Relaxed structures: HfTaPtSe6

Sheets with different numbers of (001) layers were taken from layered HfTaPtSe6, stacked as in the bulk. Indices refer to the conventional cell of the ordered crystal (Cm). Each sheet stands free in vacuum, and its atoms and in-plane lattice relaxed.

A sheet of HfTaPtSe6 (Cm), 1 layer, relaxed in PBE+D3(BJ) (VASP):
9
Lattice="9.4118 0.0023 0 -0.7033 3.5676 0 0 0 16.3261" pbc="T T F"
Se 8.101 1.597 6.499
Se 4.668 2.773 6.485
Se 1.966 0.388 6.717
Pt 8.581 3.545 8.075
Hf 6.148 1.212 8.157
Ta 2.827 2.41 8.188
Se 0.563 1.964 9.474
Se 3.976 0.784 9.817
Se 6.712 3.176 9.802

A sheet of HfTaPtSe6 (Cm), 2 layers, relaxed in PBE+D3(BJ) (VASP):
18
Lattice="9.4004 0.0008 0 -0.703 3.5663 0 0 0 22.3118" pbc="T T F"
Se 8.101 1.597 6.496
Se 4.676 2.774 6.457
Se 1.971 0.388 6.694
Hf 6.138 1.21 8.14
Pt 8.583 3.544 8.071
Ta 2.833 2.411 8.162
Se 0.587 1.968 9.459
Se 3.97 0.783 9.79
Se 6.698 3.173 9.79
Se 8.094 1.596 12.521
Se 4.702 2.779 12.51
Se 1.961 0.387 12.68
Pt 8.572 3.542 14.082
Hf 6.148 1.212 14.188
Ta 2.821 2.408 14.156
Se 0.578 1.966 15.474
Se 3.957 0.78 15.799
Se 6.723 3.178 15.828
